Relaxed structures: InAu3O2

In InAu3O2, every O atom was replaced by S or Se. Each began in the structure of InAu3O2, and the atoms and the lattice relaxed within its symmetry.

InAu3O2 (Pmma), relaxed in PBEsol (Quantum ESPRESSO):
{"group": "Pmma", "cell": {"a": 7.878, "b": 5.9, "c": 4.791}, "sites": [["Au", "2b", 0, 0.5, 0], ["Au", "4k", 0.25, 0.2496, 0.5511], ["In", "2a", 0, 0, 0], ["O", "2e", 0.25, 0, 0.265], ["O", "2f", 0.25, 0.5, 0.8492]]}
